Relaxed structures: Pb8S3Se4Te

In Pb8S3Se4Te, one Se atom in 8 (site 2 of 2) was replaced by Cl or Br. All runs used one cell of 32 atoms, in which the atoms and the lattice relaxed.

Pb8S3Se4Te (P4/mmm), relaxed in HSE06 (our DFT code):
{"group": "P4/mmm", "cell": {"a": 4.361, "c": 24.483}, "sites": [["Pb", "1c", 0.5, 0.5, 0], ["Pb", "1d", 0.5, 0.5, 0.5], ["Pb", "2g", 0, 0, 0.1229], ["Pb", "2g", 0, 0, 0.3668], ["Pb", "2h", 0.5, 0.5, 0.248], ["S", "1a", 0, 0, 0], ["S", "2g", 0, 0, 0.2462], ["Se", "2h", 0.5, 0.5, 0.1237], ["Se", "2h", 0.5, 0.5, 0.3721], ["Te", "1b", 0, 0, 0.5]]}

Pb8S3Se4Te (P4/mmm), relaxed in PBE0 (our DFT code):
{"group": "P4/mmm", "cell": {"a": 4.36, "c": 24.496}, "sites": [["Pb", "1c", 0.5, 0.5, 0], ["Pb", "1d", 0.5, 0.5, 0.5], ["Pb", "2g", 0, 0, 0.1229], ["Pb", "2g", 0, 0, 0.3667], ["Pb", "2h", 0.5, 0.5, 0.248], ["S", "1a", 0, 0, 0], ["S", "2g", 0, 0, 0.2462], ["Se", "2h", 0.5, 0.5, 0.1237], ["Se", "2h", 0.5, 0.5, 0.372], ["Te", "1b", 0, 0, 0.5]]}

Pb8S3Se4Te (P4/mmm), relaxed in LDA (CP2K):
{"group": "P4/mmm", "cell": {"a": 4.242, "c": 23.829}, "sites": [["Pb", "1c", 0.5, 0.5, 0], ["Pb", "1d", 0.5, 0.5, 0.5], ["Pb", "2g", 0, 0, 0.1228], ["Pb", "2g", 0, 0, 0.3665], ["Pb", "2h", 0.5, 0.5, 0.2479], ["S", "1a", 0, 0, 0], ["S", "2g", 0, 0, 0.2459], ["Se", "2h", 0.5, 0.5, 0.1239], ["Se", "2h", 0.5, 0.5, 0.3726], ["Te", "1b", 0, 0, 0.5]]}

Cl substituting for Se (site 2 of 2) in Pb8S3Se4Te (P4/mmm), 1 in 8, spin-polarized, relaxed in r2SCAN (our DFT code):
32
Lattice="-4.3704 4.3704 0 -4.3704 -4.3704 0 4.3704 0 24.5313" pbc="T T T"
Pb -2.185 -2.185 0.013
Pb -2.185 2.185 0.122
Se -2.185 -2.185 3.038
Se -2.185 2.185 3.008
Pb -4.37 0 3.062
Pb 0 0 3.062
S -4.37 0 6.018
S 0 0 6.018
Pb -2.185 -2.185 6.052
Pb -2.185 2.185 6.133
Pb -4.37 0 8.997
Pb 0 0 8.997
Se -2.185 -2.185 9.109
Se -2.185 2.185 9.11
Pb -2.185 -2.185 12.12
Te -4.37 0 12.266
Te 0 0 12.266
Pb -2.185 2.185 12.324
Se -2.185 -2.185 15.436
Se -2.185 2.185 15.404
Pb -4.37 0 15.544
Pb 0 0 15.544
Pb -2.185 -2.185 18.321
Pb -2.185 2.185 18.448
S -4.37 0 18.492
S 0 0 18.492
Cl -2.185 -2.185 21.505
Se -2.185 2.185 21.499
Pb -4.37 0 21.554
Pb 0 0 21.554
S -4.37 0 24.497
S 0 0 24.497

Cl substituting for Se (site 2 of 2) in Pb8S3Se4Te (P4/mmm), 1 in 8, spin-polarized, relaxed in PBEsol (our DFT code):
32
Lattice="-4.3151 4.3151 0 -4.3151 -4.3151 0 4.3151 0 24.2029" pbc="T T T"
Pb -2.158 -2.158 0.015
Pb -2.158 2.158 0.112
Se -2.158 -2.158 3
Pb -4.315 0 3
Pb 0 0 3
Se -2.158 2.158 2.989
S -4.315 0 5.95
S 0 0 5.95
Pb -2.158 -2.158 5.985
Pb -2.158 2.158 6.043
Pb -4.315 0 8.876
Pb 0 0 8.876
Se -2.158 -2.158 9.001
Se -2.158 2.158 9.02
Pb -2.158 -2.158 11.99
Te -4.315 0 12.12
Te 0 0 12.12
Pb -2.158 2.158 12.109
Se -2.158 -2.158 15.2
Se -2.158 2.158 15.182
Pb -4.315 0 15.321
Pb 0 0 15.321
Pb -2.158 -2.158 18.08
Pb -2.158 2.158 18.183
S -4.315 0 18.267
S 0 0 18.267
Cl -2.158 -2.158 21.212
Pb -4.315 0 21.238
Pb 0 0 21.238
Se -2.158 2.158 21.205
S -4.315 0 24.189
S 0 0 24.189

Cl substituting for Se (site 2 of 2) in Pb8S3Se4Te (P4/mmm), 1 in 8, spin-polarized, relaxed in LDA (CP2K):
32
Lattice="-4.2486 4.2486 0 -4.2486 -4.2486 0 4.2486 0 23.8281" pbc="T T T"
Pb -2.124 -2.124 0.009
Pb -2.124 2.124 0.105
Pb -4.249 0 2.942
Pb 0 0 2.942
Se -2.124 2.124 2.938
Se -2.124 -2.124 2.954
Pb -2.124 -2.124 5.881
S -4.249 0 5.86
S 0 0 5.86
Pb -2.124 2.124 5.949
Pb -4.249 0 8.732
Pb 0 0 8.732
Se -2.124 -2.124 8.86
Se -2.124 2.124 8.879
Pb -2.124 -2.124 11.788
Te -4.249 0 11.936
Te 0 0 11.936
Pb -2.124 2.124 11.935
Se -2.124 -2.124 14.976
Se -2.124 2.124 14.954
Pb -4.249 0 15.085
Pb 0 0 15.085
Pb -2.124 -2.124 17.809
Pb -2.124 2.124 17.909
S -4.249 0 17.989
S 0 0 17.989
Cl -2.124 -2.124 20.885
Pb -4.249 0 20.904
Pb 0 0 20.904
Se -2.124 2.124 20.879
S -4.249 0 23.821
S 0 0 23.821

Br substituting for Se (site 2 of 2) in Pb8S3Se4Te (P4/mmm), 1 in 8, spin-polarized, relaxed in r2SCAN (our DFT code):
32
Lattice="-4.3789 4.3789 0 -4.3789 -4.3789 0 4.3789 0 24.6502" pbc="T T T"
Pb -2.189 -2.189 0.028
Pb -2.189 2.189 0.19
Se -2.189 -2.189 3.049
Se -2.189 2.189 3.046
Pb -4.379 0 3.157
Pb 0 0 3.157
S -4.379 0 6.026
S 0 0 6.026
Pb -2.189 -2.189 6.096
Pb -2.189 2.189 6.198
Se -2.189 -2.189 9.133
Pb -4.379 0 9.072
Pb 0 0 9.072
Se -2.189 2.189 9.142
Pb -2.189 -2.189 12.174
Te -4.379 0 12.274
Te 0 0 12.274
Pb -2.189 2.189 12.454
Se -2.189 -2.189 15.436
Se -2.189 2.189 15.477
Pb -4.379 0 15.626
Pb 0 0 15.626
Pb -2.189 -2.189 18.313
S -4.379 0 18.504
S 0 0 18.504
Pb -2.189 2.189 18.549
Br -2.189 -2.189 21.576
Se -2.189 2.189 21.605
Pb -4.379 0 21.728
Pb 0 0 21.728
S -4.379 0 24.581
S 0 0 24.581

Br substituting for Se (site 2 of 2) in Pb8S3Se4Te (P4/mmm), 1 in 8, spin-polarized, relaxed in PBEsol (our DFT code):
32
Lattice="-4.3231 4.3231 0 -4.3231 -4.3231 0 4.3231 0 24.2592" pbc="T T T"
Pb -2.162 -2.162 0.018
Pb -2.162 2.162 0.18
Se -2.162 -2.162 3.006
Pb -4.323 0 3.022
Pb 0 0 3.022
Se -2.162 2.162 3.037
Pb -2.162 -2.162 5.995
S -4.323 0 5.97
S 0 0 5.97
Pb -2.162 2.162 6.083
Pb -4.323 0 8.897
Pb 0 0 8.897
Se -2.162 -2.162 9.007
Se -2.162 2.162 9.052
Pb -2.162 -2.162 11.989
Te -4.323 0 12.142
Te 0 0 12.142
Pb -2.162 2.162 12.154
Se -2.162 -2.162 15.183
Se -2.162 2.162 15.221
Pb -4.323 0 15.344
Pb 0 0 15.344
Pb -2.162 -2.162 18.048
Pb -2.162 2.162 18.228
S -4.323 0 18.298
S 0 0 18.298
Br -2.162 -2.162 21.252
Pb -4.323 0 21.29
Pb 0 0 21.29
Se -2.162 2.162 21.256
S -4.323 0 24.254
S 0 0 24.254

Br substituting for Se (site 2 of 2) in Pb8S3Se4Te (P4/mmm), 1 in 8, spin-polarized, relaxed in LDA (CP2K):
32
Lattice="-4.258 4.258 0 -4.258 -4.258 0 4.258 0 23.8729" pbc="T T T"
Pb -2.129 -2.129 0.02
Pb -2.129 2.129 0.174
Se -2.129 -2.129 2.953
Pb -4.258 0 3.002
Pb 0 0 3.002
Se -2.129 2.129 2.975
Pb -2.129 -2.129 5.899
S -4.258 0 5.859
S 0 0 5.859
Pb -2.129 2.129 5.996
Pb -4.258 0 8.769
Pb 0 0 8.769
Se -2.129 -2.129 8.859
Se -2.129 2.129 8.9
Pb -2.129 -2.129 11.795
Te -4.258 0 11.931
Te 0 0 11.931
Pb -2.129 2.129 11.993
Se -2.129 -2.129 14.938
Se -2.129 2.129 14.975
Pb -4.258 0 15.115
Pb 0 0 15.115
Pb -2.129 -2.129 17.757
Pb -2.129 2.129 17.946
S -4.258 0 17.987
S 0 0 17.987
Br -2.129 -2.129 20.902
Se -2.129 2.129 20.915
Pb -4.258 0 20.98
Pb 0 0 20.98
S -4.258 0 23.842
S 0 0 23.842
